Relaxed structures: Cd3HgSe3Te

One point defect at a time was put into Cd3HgSe3Te: Cd vacancy (site 2 of 3); Se-on-Te antisite; Cd interstitial. The perfect cell has 32 atoms. Its lattice was held, and the atoms relaxed.

A neutral Cd vacancy (site 2 of 3) in Cd3HgSe3Te (P3m1), 32-atom cell, relaxed in r2SCAN:
{"group": "P3m1", "cell": {"a": 8.842, "c": 14.416}, "sites": [["Cd", "1a", 0, 0, 0.2351], ["Cd", "1b", "1/3", "2/3", 0.9875], ["Cd", "3d", 0.0004, 0.5002, 0.2325], ["Cd", "3d", 0.3197, 0.1598, 0.9903], ["Cd", "3d", 0.5064, 0.0127, 0.7517], ["Hg", "1b", "1/3", "2/3", 0.5204], ["Hg", "3d", 0.3356, 0.1678, 0.5262], ["Se", "1a", 0, 0, 0.9258], ["Se", "1b", "1/3", "2/3", 0.1774], ["Se", "1b", "1/3", "2/3", 0.7013], ["Se", "3d", 0.3193, 0.1597, 0.7029], ["Se", "3d", 0.3326, 0.1663, 0.1794], ["Se", "3d", 0.5014, 0.0029, 0.9386], ["Te", "1a", 0, 0, 0.4361], ["Te", "3d", 0.5007, 0.0014, 0.4347]]}

A neutral Cd vacancy (site 2 of 3) in Cd3HgSe3Te (P3m1), 32-atom cell, relaxed in PBEsol:
{"group": "P3m1", "cell": {"a": 8.76, "c": 14.308}, "sites": [["Cd", "1a", 0, 0, 0.2367], ["Cd", "1b", "1/3", "2/3", 0.9874], ["Cd", "3d", 0.0004, 0.5002, 0.2334], ["Cd", "3d", 0.3181, 0.1591, 0.9903], ["Cd", "3d", 0.507, 0.0141, 0.7513], ["Hg", "1b", "1/3", "2/3", 0.5206], ["Hg", "3d", 0.3359, 0.168, 0.526], ["Se", "1a", 0, 0, 0.9217], ["Se", "1b", "1/3", "2/3", 0.1772], ["Se", "1b", "1/3", "2/3", 0.7017], ["Se", "3d", 0.3161, 0.158, 0.7034], ["Se", "3d", 0.3322, 0.1661, 0.1792], ["Se", "3d", 0.5016, 0.0033, 0.9384], ["Te", "1a", 0, 0, 0.4365], ["Te", "3d", 0.5007, 0.0014, 0.4348]]}

A neutral Se-on-Te antisite in Cd3HgSe3Te (P3m1), 32-atom cell, relaxed in r2SCAN:
{"group": "P3m1", "cell": {"a": 8.842, "c": 14.416}, "sites": [["Cd", "1a", 0, 0, 0.2506], ["Cd", "1a", 0, 0, 0.7536], ["Cd", "1b", "1/3", "2/3", 0.9927], ["Cd", "3d", 0.0009, 0.5004, 0.2367], ["Cd", "3d", 0.3318, 0.1659, 0.9979], ["Cd", "3d", 0.502, 0.004, 0.7529], ["Hg", "1b", "1/3", "2/3", 0.5173], ["Hg", "3d", 0.3257, 0.1629, 0.5068], ["Se", "1a", 0, 0, 0.4377], ["Se", "1a", 0, 0, 0.9389], ["Se", "1b", "1/3", "2/3", 0.1783], ["Se", "1b", "1/3", "2/3", 0.7012], ["Se", "3d", 0.3295, 0.1647, 0.1837], ["Se", "3d", 0.3315, 0.1658, 0.6941], ["Se", "3d", 0.5011, 0.0023, 0.9389], ["Te", "3d", 0.0029, 0.5015, 0.4346]]}

A neutral Se-on-Te antisite in Cd3HgSe3Te (P3m1), 32-atom cell, relaxed in PBEsol:
{"group": "P3m1", "cell": {"a": 8.76, "c": 14.308}, "sites": [["Cd", "1a", 0, 0, 0.2501], ["Cd", "1a", 0, 0, 0.7541], ["Cd", "1b", "1/3", "2/3", 0.9929], ["Cd", "3d", 0.0009, 0.5004, 0.2366], ["Cd", "3d", 0.3319, 0.1659, 0.998], ["Cd", "3d", 0.502, 0.0039, 0.7532], ["Hg", "1b", "1/3", "2/3", 0.5171], ["Hg", "3d", 0.3249, 0.1625, 0.5074], ["Se", "1a", 0, 0, 0.4375], ["Se", "1a", 0, 0, 0.939], ["Se", "1b", "1/3", "2/3", 0.1784], ["Se", "1b", "1/3", "2/3", 0.7006], ["Se", "3d", 0.3295, 0.1648, 0.1837], ["Se", "3d", 0.3315, 0.1657, 0.6938], ["Se", "3d", 0.5011, 0.0023, 0.9388], ["Te", "3d", 0.0025, 0.5013, 0.4343]]}

A neutral Cd interstitial in Cd3HgSe3Te (P3m1), 32-atom cell, relaxed in r2SCAN:
33
Lattice="8.8419 0 0 -4.421 7.6573 0 0 0 14.4159" pbc="T T T"
Se 2.21 1.365 2.478
Se 6.631 1.327 2.56
Se 0.026 5.204 2.586
Se 4.394 5.205 2.59
Cd -2.211 3.907 3.221
Cd 0.031 0.109 3.362
Cd 4.388 0.107 3.358
Cd 2.21 3.875 3.379
Te 6.63 3.819 6.113
Te 0.011 0.141 6.186
Te 4.412 0.135 6.182
Te 2.202 3.878 6.197
Hg -0.111 5.179 7.228
Hg 4.52 5.175 7.205
Hg 2.217 1.35 7.401
Cd 6.63 1.394 7.452
Hg 2.214 6.421 8.654
Se 2.211 1.343 10.049
Se -0.133 5.094 10.06
Se 4.559 5.091 10.05
Se 6.635 1.506 10.152
Cd 4.447 0.032 10.791
Cd 8.82 0.025 10.789
Cd 2.216 3.937 10.783
Cd -2.211 3.931 11.162
Se -0.003 0.07 13.465
Se 4.424 0.071 13.467
Se 2.211 3.92 13.46
Se -2.211 3.915 13.767
Cd 2.21 1.359 14.236
Cd 6.632 1.301 14.317
Cd 0.051 5.212 14.344
Cd 4.369 5.213 14.347

A neutral Cd interstitial in Cd3HgSe3Te (P3m1), 32-atom cell, relaxed in PBEsol:
33
Lattice="8.76 0 0 -4.38 7.5864 0 0 0 14.3082" pbc="T T T"
Se 6.57 1.313 2.546
Se 2.19 1.35 2.466
Se 0.029 5.157 2.568
Se 4.351 5.157 2.568
Cd -2.19 3.872 3.196
Cd 0.03 0.105 3.345
Cd 4.35 0.104 3.345
Cd 2.19 3.839 3.361
Te 0.007 0.123 6.147
Te 4.374 0.131 6.147
Te -2.188 3.799 6.054
Te 2.188 3.841 6.16
Hg -0.096 5.123 7.185
Hg 4.474 5.114 7.186
Hg 2.187 1.334 7.349
Cd 6.573 1.392 7.362
Hg 2.191 6.37 8.61
Se 2.19 1.332 9.973
Se 6.571 1.492 10.04
Se -0.134 5.049 9.963
Se 4.513 5.047 9.964
Cd 4.407 0.035 10.705
Cd 8.733 0.034 10.706
Cd 2.189 3.902 10.7
Cd -2.189 3.89 11.087
Se -0.004 0.071 13.356
Se 4.383 0.072 13.356
Se 2.189 3.882 13.352
Se -2.19 3.878 13.67
Cd 2.19 1.346 14.133
Cd 6.57 1.283 14.216
Cd 0.055 5.168 14.238
Cd 4.324 5.167 14.238
